Magnetic moments of Dy2FeAl (P63cm)

The starting structure is that of Ce2RuAl (P63cm), with Ce replaced by Dy, and Ru replaced by Fe.

Method
VASP relaxed the atoms and the lattice in PBE, with PBE PAW potentials (Al, Fe_pv, Dy_3), a 520 eV cutoff, Gaussian smearing of 0.1 eV and 4×4×3 k-points along the computed cell's own vectors. The spins are collinear and spin–orbit coupling is left out, so no moment has an orbital part. An atom's moment is the part within a sphere round it, so the atoms' moments needn't add up to the cell's. In a test, such moments on V to Ni lay typically 0.2 to 0.4 μB from measured ordered moments. In a test, a search of spin orders like the one below ended with antiparallel spins for three in four known antiferromagnets, and with parallel ones for seven in eight ferromagnets.

Computing times, on virtual CPUs of a shared Intel Xeon server
Method | k-points | Work | Runs | Total CPU time
PBE (VASP) | 4×4×3 | 1 cell of 24 atoms, relaxed | 5 | 3.7 h
A total includes any relaxation, mostly from another method's geometry, and further runs for band edges, spin states, other properties or references, whose cells and meshes can differ.

The 4f electrons of Dy are frozen in the core, as in Dy³⁺, so no computed moment includes theirs. By Hund's rules the free ion has 10 μB, from spin and orbit together, and a crystal's field can lower that. The PBE formation energy is against the pure elements, each relaxed by the same method, and has no fitted corrections. In a test on known compounds, such values lay typically 0.05 eV per atom from measured enthalpies, and over 0.18 in one case of ten. It doesn't show whether the crystal is stable against other compounds.

Results
Property | Method and value
Net spin moment of the 24-atom cell, without the 4f electrons of Dy | PBE gives 5.53 μB
Formation energy | PBE gives −0.165 eV/atom
Volume | PBE gives 21.21 Å³ per atom

In PBE the state given has parallel spins, and no gap or one of under 0.1 eV. Its spins started with sizes of 3 μB on Fe. The crystal was first relaxed from a start with parallel spins, and two other patterns of signs were then tried at that geometry. The first state is the one given. The nearest other had antiparallel spins that cancel, and lay 9 meV per atom of Fe above it. So small a difference leaves the true order open. The relaxation kept the symmetry of the atoms and their starting spins. Any distortions of under 0.02 Å were then averaged out.

Structure
The crystal is hexagonal, P63cm (No. 185), with a = 7.673 Å, c = 9.985 Å. These and the sites are of the conventional cell, and the computed one has 24 atoms.

Element | Site | Position | Spin moment in PBE, without the 4f electrons of Dy (μB)
Al | 4b | 1/3, 2/3, 0.2797 | −0.01
Al | 2a | 0, 0, 0.4236 | 0.00
Fe | 6c | 0, 0.3296, 0.3337 | 1.19
Dy | 6c | 0, 0.5988, 0.4892 | −0.10
Dy | 6c | 0, 0.7386, 0.1876 | −0.14